Relaxed structures: Ba2In2O5

In Ba2In2O5, every Ba atom was replaced by Sr or Pb. Each began in the structure of Ba2In2O5, and the atoms and the lattice relaxed within its symmetry.

Ba2In2O5 (P4/mmm), relaxed in LDA (VASP):
{"group": "P4/mmm", "cell": {"a": 4.163, "c": 8.171}, "sites": [["Ba", "1a", 0, 0, 0], ["Ba", "1b", 0, 0, 0.5], ["In", "2h", 0.5, 0.5, 0.2492], ["O", "1c", 0.5, 0.5, 0], ["O", "4i", 0, 0.5, 0.2853]]}

Ba2In2O5 (P4/mmm), relaxed in AM05 (SIESTA):
{"group": "P4/mmm", "cell": {"a": 4.236, "c": 8.36}, "sites": [["Ba", "1a", 0, 0, 0], ["Ba", "1b", 0, 0, 0.5], ["In", "2h", 0.5, 0.5, 0.248], ["O", "1c", 0.5, 0.5, 0], ["O", "4i", 0, 0.5, 0.2867]]}

Sr2In2O5 (P4/mmm), unstable to distortion according to a learned potential, relaxed in PBEsol (Quantum ESPRESSO):
{"group": "P4/mmm", "cell": {"a": 4.131, "c": 7.92}, "sites": [["In", "2h", 0.5, 0.5, 0.2584], ["O", "1c", 0.5, 0.5, 0], ["O", "4i", 0, 0.5, 0.2974], ["Sr", "1a", 0, 0, 0], ["Sr", "1b", 0, 0, 0.5]]}

Sr2In2O5 (P4/mmm), unstable to distortion according to a learned potential, relaxed in r2SCAN (our DFT code):
{"group": "P4/mmm", "cell": {"a": 4.147, "c": 7.973}, "sites": [["In", "2h", 0.5, 0.5, 0.2574], ["O", "1c", 0.5, 0.5, 0], ["O", "4i", 0, 0.5, 0.2964], ["Sr", "1a", 0, 0, 0], ["Sr", "1b", 0, 0, 0.5]]}

Sr2In2O5 (P4/mmm), unstable to distortion according to a learned potential, relaxed in SCAN+rVV10 (VASP):
{"group": "P4/mmm", "cell": {"a": 4.137, "c": 7.948}, "sites": [["In", "2h", 0.5, 0.5, 0.258], ["O", "1c", 0.5, 0.5, 0], ["O", "4i", 0, 0.5, 0.2968], ["Sr", "1a", 0, 0, 0], ["Sr", "1b", 0, 0, 0.5]]}

Sr2In2O5 (P4/mmm), unstable to distortion according to a learned potential, relaxed in AM05 (SIESTA):
{"group": "P4/mmm", "cell": {"a": 4.168, "c": 8.005}, "sites": [["In", "2h", 0.5, 0.5, 0.2584], ["O", "1c", 0.5, 0.5, 0], ["O", "4i", 0, 0.5, 0.2988], ["Sr", "1a", 0, 0, 0], ["Sr", "1b", 0, 0, 0.5]]}

Pb2In2O5 (P4/mmm), unstable to distortion according to a learned potential, relaxed in PBEsol (Quantum ESPRESSO) (doubtful: two programs disagree under PBEsol):
{"group": "P4/mmm", "cell": {"a": 4.121, "c": 8.11}, "sites": [["In", "2h", 0.5, 0.5, 0.2529], ["O", "1c", 0.5, 0.5, 0], ["O", "4i", 0, 0.5, 0.2954], ["Pb", "1a", 0, 0, 0], ["Pb", "1b", 0, 0, 0.5]]}

Pb2In2O5 (P4/mmm), unstable to distortion according to a learned potential, relaxed in r2SCAN (our DFT code) (doubtful: two programs disagree under PBEsol):
{"group": "P4/mmm", "cell": {"a": 4.141, "c": 8.151}, "sites": [["In", "2h", 0.5, 0.5, 0.2526], ["O", "1c", 0.5, 0.5, 0], ["O", "4i", 0, 0.5, 0.2939], ["Pb", "1a", 0, 0, 0], ["Pb", "1b", 0, 0, 0.5]]}

Pb2In2O5 (P4/mmm), unstable to distortion according to a learned potential, relaxed in LDA (VASP):
{"group": "P4/mmm", "cell": {"a": 4.091, "c": 8.006}, "sites": [["In", "2h", 0.5, 0.5, 0.2544], ["O", "1c", 0.5, 0.5, 0], ["O", "4i", 0, 0.5, 0.2971], ["Pb", "1a", 0, 0, 0], ["Pb", "1b", 0, 0, 0.5]]}

Pb2In2O5 (P4/mmm), unstable to distortion according to a learned potential, relaxed in SCAN+rVV10 (VASP):
{"group": "P4/mmm", "cell": {"a": 4.126, "c": 8.117}, "sites": [["In", "2h", 0.5, 0.5, 0.2526], ["O", "1c", 0.5, 0.5, 0], ["O", "4i", 0, 0.5, 0.2944], ["Pb", "1a", 0, 0, 0], ["Pb", "1b", 0, 0, 0.5]]}

Pb2In2O5 (P4/mmm), unstable to distortion according to a learned potential, relaxed in AM05 (SIESTA):
{"group": "P4/mmm", "cell": {"a": 4.16, "c": 8.226}, "sites": [["In", "2h", 0.5, 0.5, 0.2525], ["O", "1c", 0.5, 0.5, 0], ["O", "4i", 0, 0.5, 0.2976], ["Pb", "1a", 0, 0, 0], ["Pb", "1b", 0, 0, 0.5]]}

Pb2In2O5 (P4/mmm), held on the lattice of Ba2In2O5, relaxed in HSE06 (our DFT code):
{"group": "P4/mmm", "cell": {"a": 4.198, "c": 8.378}, "sites": [["In", "2h", 0.5, 0.5, 0.2486], ["O", "1c", 0.5, 0.5, 0], ["O", "4i", 0, 0.5, 0.2926], ["Pb", "1a", 0, 0, 0], ["Pb", "1b", 0, 0, 0.5]]}

Pb2In2O5 (P4/mmm), held on the lattice of Ba2In2O5, relaxed in PBEsol (Quantum ESPRESSO):
{"group": "P4/mmm", "cell": {"a": 4.196, "c": 8.292}, "sites": [["In", "2h", 0.5, 0.5, 0.2502], ["O", "1c", 0.5, 0.5, 0], ["O", "4i", 0, 0.5, 0.2945], ["Pb", "1a", 0, 0, 0], ["Pb", "1b", 0, 0, 0.5]]}

Pb2In2O5 (P4/mmm), held on the lattice of Ba2In2O5, relaxed in r2SCAN (our DFT code):
{"group": "P4/mmm", "cell": {"a": 4.212, "c": 8.351}, "sites": [["In", "2h", 0.5, 0.5, 0.2496], ["O", "1c", 0.5, 0.5, 0], ["O", "4i", 0, 0.5, 0.2927], ["Pb", "1a", 0, 0, 0], ["Pb", "1b", 0, 0, 0.5]]}

Pb2In2O5 (P4/mmm), held on the lattice of Ba2In2O5, relaxed in SCAN+rVV10 (VASP):
{"group": "P4/mmm", "cell": {"a": 4.198, "c": 8.308}, "sites": [["In", "2h", 0.5, 0.5, 0.2495], ["O", "1c", 0.5, 0.5, 0], ["O", "4i", 0, 0.5, 0.2933], ["Pb", "1a", 0, 0, 0], ["Pb", "1b", 0, 0, 0.5]]}

Pb2In2O5 (P4/mmm), held on the lattice of Ba2In2O5, relaxed in AM05 (SIESTA):
{"group": "P4/mmm", "cell": {"a": 4.236, "c": 8.36}, "sites": [["In", "2h", 0.5, 0.5, 0.2506], ["O", "1c", 0.5, 0.5, 0], ["O", "4i", 0, 0.5, 0.2967], ["Pb", "1a", 0, 0, 0], ["Pb", "1b", 0, 0, 0.5]]}
